Relaxed structures: Fe3Al

In Fe3Al, one Fe atom in 24 (next to 2 Al and 12 Fe) was replaced by Mn, Ni or Ru. All runs used one cell of 32 atoms, in which the atoms and the lattice relaxed.

Fe3Al (P4/mmm), spin-polarized, relaxed in r2SCAN:
{"group": "P4/mmm", "cell": {"a": 3.022, "c": 5.343}, "sites": [["Al", "1b", 0, 0, 0.5], ["Fe", "1a", 0, 0, 0], ["Fe", "2h", 0.5, 0.5, 0.2389]]}

Mn substituting for Fe (next to 2 Al and 12 Fe) in Fe3Al (P4/mmm), 1 in 24, spin-polarized, relaxed in r2SCAN:
{"group": "I4/mmm", "cell": {"a": 8.556, "c": 10.702}, "sites": [["Al", "4d", 0, 0.5, 0.25], ["Al", "4e", 0, 0, 0.2489], ["Al", "8f", 0.25, 0.25, 0.25], ["Fe", "2b", 0, 0, 0.5], ["Fe", "4c", 0, 0.5, 0], ["Fe", "8h", 0.2486, 0.2486, 0], ["Fe", "16n", 0, 0.2498, 0.3811], ["Fe", "16n", 0, 0.2524, 0.1202], ["Mn", "2a", 0, 0, 0]]}

Mn substituting for Fe (next to 2 Al and 12 Fe) in Fe3Al (P4/mmm), 1 in 24, spin-polarized, relaxed in PBEsol (doubtful: it relaxed to a cell whose proportions differ from the given one's by over 8%):
{"group": "I4/mmm", "cell": {"a": 7.96, "c": 11.12}, "sites": [["Al", "4d", 0, 0.5, 0.25], ["Al", "4e", 0, 0, 0.2503], ["Al", "8f", 0.25, 0.25, 0.25], ["Fe", "2b", 0, 0, 0.5], ["Fe", "4c", 0, 0.5, 0], ["Fe", "8h", 0.2498, 0.2498, 0.5], ["Fe", "16n", 0, 0.2494, 0.1173], ["Fe", "16n", 0, 0.2507, 0.3828], ["Mn", "2a", 0, 0, 0]]}

Ni substituting for Fe (next to 2 Al and 12 Fe) in Fe3Al (P4/mmm), 1 in 24, spin-polarized, relaxed in r2SCAN:
{"group": "I4/mmm", "cell": {"a": 8.56, "c": 10.661}, "sites": [["Al", "4d", 0, 0.5, 0.25], ["Al", "4e", 0, 0, 0.2477], ["Al", "8f", 0.25, 0.25, 0.25], ["Fe", "2b", 0, 0, 0.5], ["Fe", "4c", 0, 0.5, 0], ["Fe", "8h", 0.2483, 0.2483, 0.5], ["Fe", "16n", 0, 0.2493, 0.3789], ["Fe", "16n", 0, 0.2504, 0.1186], ["Ni", "2a", 0, 0, 0]]}

Ni substituting for Fe (next to 2 Al and 12 Fe) in Fe3Al (P4/mmm), 1 in 24, spin-polarized, relaxed in PBEsol:
{"group": "I4/mmm", "cell": {"a": 8.325, "c": 10.667}, "sites": [["Al", "4d", 0, 0.5, 0.25], ["Al", "4e", 0, 0, 0.2475], ["Al", "8f", 0.25, 0.25, 0.25], ["Fe", "2b", 0, 0, 0.5], ["Fe", "4c", 0, 0.5, 0], ["Fe", "8h", 0.2482, 0.2482, 0.5], ["Fe", "16n", 0, 0.2493, 0.381], ["Fe", "16n", 0, 0.2511, 0.1161], ["Ni", "2a", 0, 0, 0]]}

Ru substituting for Fe (next to 2 Al and 12 Fe) in Fe3Al (P4/mmm), 1 in 24, spin-polarized, relaxed in r2SCAN:
{"group": "I4/mmm", "cell": {"a": 8.587, "c": 10.711}, "sites": [["Al", "4d", 0, 0.5, 0.25], ["Al", "4e", 0, 0, 0.2501], ["Al", "8f", 0.25, 0.25, 0.25], ["Fe", "2b", 0, 0, 0.5], ["Fe", "4c", 0, 0.5, 0], ["Fe", "8h", 0.25, 0.25, 0], ["Fe", "16n", 0, 0.2499, 0.3806], ["Fe", "16n", 0, 0.2532, 0.1213], ["Ru", "2a", 0, 0, 0]]}

Ru substituting for Fe (next to 2 Al and 12 Fe) in Fe3Al (P4/mmm), 1 in 24, spin-polarized, relaxed in PBEsol:
{"group": "I4/mmm", "cell": {"a": 8.281, "c": 10.8}, "sites": [["Al", "4d", 0, 0.5, 0.25], ["Al", "4e", 0, 0, 0.2506], ["Al", "8f", 0.25, 0.25, 0.25], ["Fe", "2b", 0, 0, 0.5], ["Fe", "4c", 0, 0.5, 0], ["Fe", "8h", 0.2496, 0.2496, 0], ["Fe", "16n", 0, 0.2503, 0.383], ["Fe", "16n", 0, 0.2534, 0.1192], ["Ru", "2a", 0, 0, 0]]}
